Relaxed structures from a DFT study of B on Ba's site in BaTiO3 (R3m)

They can include metastable forms and reference structures, such as a clean host or a free molecule. Learned potentials proposed many of the starting structures, and made any amorphous part.

A periodic cell (BBa11O36Ti12, charge +1), relaxed in r2SCAN:
60
Lattice="-5.6797 6.5584 -4.6628 2.8399 8.198 4.6628 5.6797 6.5584 -4.6628" pbc="T T T"
Ba 0.022 9.881 -6.988
O -1.447 12.275 -6.895
O -0.02 14.753 -6.925
O 1.403 17.198 -6.88
O 1.409 12.302 -6.841
Ti 0.014 13.122 -6.018
Ti -2.712 8.303 -5.796
Ba 0.003 6.54 -4.651
Ba -2.824 11.468 -4.666
Ba 0.012 16.375 -4.66
O 2.788 6.549 -4.597
O -1.452 8.998 -4.614
O 1.381 9.022 -4.566
O 4.23 9.069 -4.63
O -0.013 11.399 -4.568
Ba 2.86 11.488 -4.608
O 1.465 14.001 -4.595
O 4.225 13.98 -4.576
O -3.022 6.651 -4.498
O 2.88 16.456 -4.512
Ti 5.679 9.739 -3.616
Ti 2.871 14.806 -3.581
Ti 0.122 9.833 -3.505
Ti -2.722 4.873 -3.345
Ba 0.137 13.003 -2.478
O 5.594 18.068 -2.358
Ba 0.011 3.217 -2.273
O -1.449 5.724 -2.286
Ba -2.848 8.243 -2.286
O -0.045 8.155 -2.265
Ba 2.879 8.185 -2.321
Ba 5.633 13.093 -2.341
O 1.366 5.755 -2.243
O 1.416 10.593 -2.241
O -1.478 10.734 -2.167
O 4.205 10.651 -2.21
O 2.833 13.05 -2.218
O 1.316 15.565 -2.217
O 4.256 15.589 -2.217
O -1.558 15.116 -1.683
Ti -2.931 11.547 -1.316
Ti 0.074 6.553 -1.19
Ti 2.926 11.473 -1.167
Ti 5.747 16.239 -1.161
B -1.289 14.35 -0.541
O -1.574 13.038 -0.191
O 1.405 7.411 0.02
Ba 0.017 9.832 0.01
O 1.405 2.563 0.075
O -0.03 4.924 0.074
O 4.221 7.425 0.145
O 1.291 12.347 0.071
O 4.245 12.311 0.088
O 7.023 12.279 0.074
O 2.884 9.814 0.208
Ti 2.789 8.096 1.142
Ti 5.769 13.133 1.069
O 2.658 6.462 2.22
O 1.331 9.031 2.371
O 5.609 11.39 2.376

A periodic cell (BBa11O36Ti12, charge +1), relaxed in r2SCAN:
60
Lattice="-5.6797 6.5584 -4.6628 2.8399 8.198 4.6628 5.6797 6.5584 -4.6628" pbc="T T T"
Ba -0.02 9.898 -6.988
O 1.451 12.278 -6.9
O 0.035 14.77 -6.93
O -1.396 12.303 -6.839
O 1.497 17.313 -6.803
Ti 0.013 13.13 -6.019
Ti 2.71 8.301 -5.799
Ti -2.985 8.09 -5.75
Ba -0.007 6.548 -4.636
O -2.781 6.57 -4.605
O -1.37 9.038 -4.568
O 1.45 8.992 -4.621
O -4.22 9.051 -4.628
O 4.256 9.096 -4.578
O 0.03 11.43 -4.553
Ba 2.812 11.517 -4.631
O 1.471 13.988 -4.584
O 3.028 6.623 -4.498
O 2.827 16.45 -4.516
Ti 5.604 9.749 -3.588
Ti -0.091 9.882 -3.519
Ti 2.723 14.874 -3.508
Ti 2.714 4.874 -3.335
Ba 5.546 12.99 -2.466
O -2.632 13.007 -2.429
O 0.091 18.056 -2.358
Ba -0.032 3.238 -2.278
O 1.459 5.711 -2.282
O 0.041 8.143 -2.257
Ba -2.878 8.228 -2.309
Ba 2.837 8.21 -2.27
Ba 0.055 13.126 -2.34
O -1.321 15.604 -2.274
O 1.483 15.568 -2.26
O 5.743 17.949 -2.274
O -1.382 5.747 -2.248
O -1.378 10.622 -2.244
O 1.458 10.642 -2.22
O 4.233 10.618 -2.212
O 2.852 13.055 -2.228
O 4.376 15.551 -2.233
Ti -2.779 11.609 -1.284
Ti -0.133 6.612 -1.178
Ti 2.8 11.466 -1.218
B 6.981 14.346 -0.543
O 7.286 13.026 -0.207
Ba 2.818 4.902 0.02
O -1.397 7.382 0.009
O 4.273 7.443 0.045
Ba -0.002 9.829 0.011
Ba 5.656 9.842 0.01
O 0.016 4.857 0.085
O 1.462 7.404 0.148
O -1.34 12.275 0.072
O 1.418 12.33 0.094
O 4.38 12.344 0.075
O 2.788 9.814 0.219
Ti 2.916 8.11 1.112
Ti -0.056 13.134 1.062
O 1.568 8.56 2.99

A periodic cell (BBa25O78Ti26, charge +1), relaxed in r2SCAN:
130
Lattice="-2.8399 11.4772 -4.6628 -8.5196 -1.6396 -9.3255 -5.6797 6.5584 9.3255" pbc="T T T"
O -9.945 9.019 -11.551
O -9.945 4.108 -11.545
Ti -11.379 9.857 -10.659
Ba -8.564 8.19 -9.34
O -7.133 10.668 -9.262
O -8.526 3.262 -9.209
O -9.982 5.756 -9.221
O -11.364 8.167 -9.193
O -12.814 10.704 -9.21
O -9.916 10.69 -9.225
O -14.226 13.112 -9.206
Ti -8.539 1.559 -8.274
Ti -11.383 6.566 -8.24
Ti -8.581 11.491 -8.235
Ba -5.817 9.735 -7.104
Ba -8.54 4.89 -6.985
Ba -11.382 9.847 -6.991
O -8.535 0.018 -6.883
O -9.986 2.482 -6.863
O -7.058 2.486 -6.87
O -11.373 4.893 -6.896
O -5.67 4.912 -6.9
O -9.928 7.388 -6.878
O -7.135 7.358 -6.907
O -8.539 9.795 -6.89
O -12.753 12.322 -6.885
O -9.948 12.31 -6.885
Ti -11.368 3.282 -5.919
Ti -5.695 3.285 -5.897
Ti -8.586 8.181 -5.889
Ti -11.4 13.125 -5.883
B -4.451 11.08 -5.15
O -4.158 9.767 -4.805
Ba -8.533 1.659 -4.651
O -9.928 4.133 -4.556
O -7.127 4.14 -4.554
Ba -5.715 6.54 -4.642
Ba -11.39 6.562 -4.64
O -8.525 6.56 -4.553
O -9.951 9.032 -4.561
O -6.999 9.071 -4.564
Ba -14.2 11.499 -4.638
O -11.358 11.457 -4.553
Ba -8.565 11.475 -4.635
O -15.59 13.916 -4.594
O -12.812 13.968 -4.566
O -5.681 1.624 -4.537
O -4.244 4.142 -4.533
O -12.764 9.035 -4.547
O -9.907 13.97 -4.544
O -5.569 11.561 -4.446
Ti -8.566 4.935 -3.558
Ti -2.849 4.979 -3.577
Ti -11.397 9.818 -3.553
Ti -14.311 14.816 -3.623
Ti -5.836 9.8 -3.314
Ba -11.345 3.297 -2.315
Ba -5.72 3.287 -2.322
O -12.737 5.75 -2.285
Ba -14.214 8.17 -2.281
Ba -8.592 8.171 -2.283
O -5.614 8.218 -2.321
Ba -2.833 8.256 -2.329
O -7.1 10.652 -2.259
Ba -11.439 13.134 -2.326
Ba -5.682 13.148 -2.277
O -4.171 0.805 -2.199
O -2.789 3.189 -2.247
O -8.508 3.261 -2.226
O -4.293 5.749 -2.192
O -9.959 5.753 -2.233
O -7.066 5.79 -2.212
O -11.367 8.181 -2.238
O -12.813 10.656 -2.23
O -9.912 10.685 -2.211
O -14.222 13.066 -2.214
O -8.525 13.093 -2.244
O -12.746 15.617 -2.222
O -4.275 10.665 -2.139
Ti -11.467 6.514 -1.23
Ti -5.683 6.481 -1.162
Ti -14.234 11.453 -1.238
Ti -8.643 11.535 -1.151
Ti -2.991 1.759 -1.106
Ba -8.564 4.936 0.011
Ba -2.839 4.948 0.036
Ba -11.397 9.822 0.018
Ba -8.547 14.755 0.006
O -4.271 2.461 0.072
O -1.447 2.565 0.111
O -11.332 4.917 0.075
O -5.69 4.927 0.093
O -12.788 7.42 0.063
O -9.9 7.419 0.128
O -7.11 7.428 0.093
O -4.261 7.413 0.102
O -8.517 9.841 0.104
Ba -5.688 9.854 0.077
O -12.753 12.306 0.112
O -9.936 12.304 0.083
O -7.083 12.317 0.096
O -11.37 14.696 0.092
Ti -8.538 8.226 1.095
Ti -11.439 13.111 1.13
Ti -5.688 13.127 1.081
Ti -5.794 3.32 1.195
Ba -11.404 6.567 2.305
O -8.397 16.295 2.252
O -7.089 4.103 2.408
O -4.256 4.111 2.421
O -8.509 6.535 2.437
Ba -5.701 6.589 2.379
Ba -8.537 11.511 2.367
O -5.684 11.452 2.447
O -7.124 13.922 2.449
O -9.953 9.042 2.455
O -7.089 9.047 2.47
O -4.313 9.027 2.478
O -9.933 14.011 2.504
Ti -8.599 4.972 3.445
Ti -5.709 9.86 3.45
Ti -8.458 14.842 3.363
O -4.308 5.787 4.726
Ba -8.548 8.219 4.683
O -7.117 5.771 4.823
O -7.14 10.728 4.767
O -8.589 13.166 4.819
O -5.778 8.169 4.892
Ti -5.64 6.479 5.795
O -7.019 6.933 7.717

A periodic cell (BBa11O36Ti12, charge +1), relaxed in HSE06:
60
Lattice="-5.6797 6.5584 -4.6628 2.8399 8.198 4.6628 5.6797 6.5584 -4.6628" pbc="T T T"
Ba -0.017 9.908 -6.995
O 1.452 12.284 -6.887
O 0.05 14.77 -6.929
O -1.374 12.309 -6.817
O 1.533 17.325 -6.785
Ti 0.024 13.138 -6.063
Ti 2.684 8.283 -5.805
Ba 2.82 11.515 -4.661
Ba -0.021 6.546 -4.649
O -2.775 6.575 -4.614
O 1.45 8.992 -4.609
O -4.207 9.067 -4.645
O 4.273 9.102 -4.566
O 1.49 14.002 -4.568
O 2.988 6.615 -4.462
O -1.346 9.05 -4.549
O 0.043 11.416 -4.532
O 2.837 16.429 -4.487
Ti 5.624 9.734 -3.639
Ti -0.082 9.886 -3.555
Ti 2.721 14.881 -3.533
Ti 2.679 4.864 -3.334
Ba 5.544 12.976 -2.472
O -2.61 13.009 -2.434
Ba 0.064 13.125 -2.372
O 0.108 18.062 -2.359
Ba -0.053 3.248 -2.296
O 1.459 5.7 -2.269
Ba -2.869 8.242 -2.322
Ba 2.839 8.208 -2.285
O -1.3 15.619 -2.267
O 1.478 15.565 -2.252
O -1.369 5.764 -2.229
O 0.046 8.126 -2.236
O -1.367 10.623 -2.233
O 1.468 10.643 -2.196
O 4.215 10.624 -2.183
O 2.85 13.028 -2.214
O 4.369 15.546 -2.206
O 5.749 17.908 -2.249
Ti -2.755 11.619 -1.328
Ti -0.146 6.626 -1.198
Ti 2.8 11.46 -1.25
Ti -0.142 16.286 -1.132
B 6.921 14.332 -0.53
O 7.236 13.021 -0.204
Ba 2.821 4.905 0.006
O -1.393 7.382 0.023
O 4.269 7.469 0.041
Ba -0.005 9.832 0.01
Ba 5.654 9.845 -0.007
O 0.018 4.837 0.109
O -1.333 12.281 0.083
O 4.372 12.344 0.11
O 1.393 12.353 0.114
O 1.483 7.403 0.158
O 2.777 9.807 0.254
Ti -0.063 13.152 1.009
Ti 2.915 8.108 1.07
O 1.507 8.543 3.022

A periodic cell (BBa11O36Ti12, net moment 1 μB), relaxed in HSE06:
60
Lattice="-5.6797 6.5584 -4.6628 2.8399 8.198 4.6628 5.6797 6.5584 -4.6628" pbc="T T T"
Ba -0.03 9.911 -6.995
O 0.038 14.778 -6.925
O -1.401 12.317 -6.809
O 1.401 12.303 -6.837
O 1.545 17.332 -6.76
Ti -0.002 13.149 -6.034
Ti 2.685 8.283 -5.806
Ti -3.016 8.063 -5.706
Ba -0.038 6.549 -4.64
O -2.774 6.637 -4.632
O 1.437 8.993 -4.623
O -4.208 9.079 -4.63
O -1.354 9.064 -4.561
O 4.258 9.114 -4.577
Ba 2.794 11.518 -4.624
O 1.477 14.001 -4.561
O 3.003 6.646 -4.472
O 0.022 11.426 -4.51
O 2.849 16.415 -4.49
Ti 5.545 9.775 -3.575
Ti -0.093 9.895 -3.542
Ti 2.702 14.879 -3.504
Ti 2.693 4.876 -3.345
Ba 5.554 12.974 -2.477
O -2.597 12.999 -2.431
O 0.121 18.093 -2.401
Ba -0.024 3.22 -2.272
O -1.385 5.726 -2.259
O 1.45 5.694 -2.288
O 0.044 8.11 -2.251
Ba -2.904 8.24 -2.315
Ba 2.828 8.219 -2.272
O 4.301 10.595 -2.255
O 2.877 13.036 -2.264
Ba 0.053 13.149 -2.319
O -1.313 15.614 -2.281
O 1.509 15.561 -2.268
O 5.767 17.898 -2.261
O -1.363 10.604 -2.233
O 1.494 10.633 -2.224
O 4.379 15.537 -2.213
Ti -2.722 11.626 -1.298
Ti -0.156 6.602 -1.199
Ti 2.75 11.521 -1.196
B 6.931 14.352 -0.534
O 7.247 13.051 -0.199
Ba 2.798 4.901 0.015
O -1.374 7.359 -0.014
Ba 0.002 9.818 0.003
Ba 5.649 9.856 -0.001
O 1.533 12.272 0.003
O 0.016 4.862 0.081
O 4.279 7.459 0.052
O -1.343 12.229 0.057
O 4.398 12.354 0.063
O 1.49 7.398 0.158
O 2.807 9.781 0.236
Ti 2.936 8.11 1.084
Ti -0.071 13.092 1.136
O 1.518 8.555 3.008

A periodic cell (BBa11O36Ti12, charge +1), relaxed in DD-RSH-CAM:
60
Lattice="-5.6797 6.5584 -4.6628 2.8399 8.198 4.6628 5.6797 6.5584 -4.6628" pbc="T T T"
O -2.735 9.872 -7.019
Ba -0.017 9.909 -6.994
O 1.45 12.294 -6.894
O 0.056 14.777 -6.934
O -1.367 12.316 -6.813
O 1.562 17.345 -6.768
Ti 0.022 13.148 -6.073
Ti 2.676 8.277 -5.8
Ba -0.029 6.545 -4.65
O -4.209 9.055 -4.654
Ba 2.821 11.513 -4.668
O -2.783 6.578 -4.624
O 1.445 8.988 -4.6
O 4.269 9.095 -4.565
O 1.507 14.008 -4.568
O -1.343 9.057 -4.536
O 0.05 11.406 -4.533
O 2.854 16.412 -4.478
O 2.965 6.608 -4.448
Ti 5.63 9.71 -3.66
Ti -0.071 9.887 -3.555
Ti 2.732 14.882 -3.527
Ti 2.669 4.867 -3.33
Ba 5.545 12.966 -2.479
O -2.602 13.027 -2.438
Ba 0.08 13.123 -2.389
Ba -0.066 3.248 -2.307
O 1.456 5.696 -2.263
Ba 2.837 8.21 -2.288
Ba -2.864 8.255 -2.316
O -1.295 15.62 -2.277
O 1.477 15.566 -2.259
O -1.37 5.772 -2.228
O 0.042 8.123 -2.229
O -1.359 10.641 -2.235
O 1.473 10.646 -2.19
O 4.211 10.625 -2.174
O 2.852 13.016 -2.203
O 4.355 15.545 -2.195
O 5.739 17.891 -2.238
Ti 2.81 11.452 -1.252
Ti -2.727 11.637 -1.335
Ti -0.145 6.626 -1.206
Ti -0.14 16.282 -1.146
B 6.888 14.333 -0.519
O 7.212 13.032 -0.206
Ba 2.82 4.899 0.005
O -1.376 7.373 0.022
O 4.281 7.471 0.031
Ba 0 9.833 0.013
Ba 5.663 9.851 -0.014
O 0.014 4.816 0.117
O -1.34 12.29 0.079
O 4.364 12.344 0.127
O 1.371 12.357 0.119
O 1.498 7.393 0.155
O 2.78 9.794 0.254
Ti -0.073 13.171 0.998
Ti 2.931 8.095 1.055
O 1.459 8.547 3.042

A periodic cell (BBa11O36Ti12, net moment 1 μB), relaxed in DD-RSH-CAM:
60
Lattice="-5.6797 6.5584 -4.6628 2.8399 8.198 4.6628 5.6797 6.5584 -4.6628" pbc="T T T"
Ba -0.034 9.918 -7.003
O 0.034 14.778 -6.931
O -1.405 12.328 -6.804
O 1.387 12.31 -6.824
O 1.578 17.35 -6.741
Ti -0.01 13.161 -6.039
Ti 2.676 8.275 -5.797
Ti -3.029 8.069 -5.704
O -2.766 6.647 -4.653
Ba -0.044 6.549 -4.647
O 1.428 8.994 -4.624
O -4.213 9.072 -4.645
O -1.356 9.068 -4.556
O 4.241 9.11 -4.57
Ba 2.79 11.526 -4.633
O -1.379 14.019 -4.621
O 1.496 14.007 -4.557
O 2.965 6.646 -4.453
O 0.026 11.412 -4.511
O 2.871 16.397 -4.481
Ti 5.521 9.772 -3.578
Ti -0.086 9.89 -3.555
Ti 2.714 14.885 -3.497
Ti 2.681 4.878 -3.343
Ba 5.571 12.967 -2.478
O -2.583 13.02 -2.432
O 0.118 18.107 -2.403
Ba -0.033 3.213 -2.283
O -1.385 5.729 -2.261
O 1.439 5.692 -2.284
Ba -2.906 8.249 -2.311
Ba 2.814 8.22 -2.267
O 4.31 10.588 -2.267
O 2.886 13.021 -2.259
Ba 0.072 13.152 -2.327
O -1.31 15.618 -2.285
O 1.515 15.559 -2.276
O 5.757 17.876 -2.251
O 0.037 8.103 -2.245
O -1.348 10.616 -2.24
O 1.503 10.628 -2.226
O 4.368 15.54 -2.202
Ti -2.683 11.635 -1.31
Ti -0.155 6.596 -1.208
Ti 2.748 11.519 -1.197
B 6.887 14.359 -0.514
O 7.212 13.07 -0.187
Ba 2.8 4.898 0.012
O -1.355 7.342 -0.015
Ba 0.004 9.814 0.005
Ba 5.668 9.863 -0.006
O -1.354 12.221 0.048
O 1.54 12.26 -0.009
O 0.018 4.84 0.083
O 4.392 12.349 0.073
O 1.518 7.399 0.162
O 2.82 9.771 0.228
Ti 2.968 8.101 1.073
Ti -0.076 13.101 1.138
O 1.466 8.565 3.039
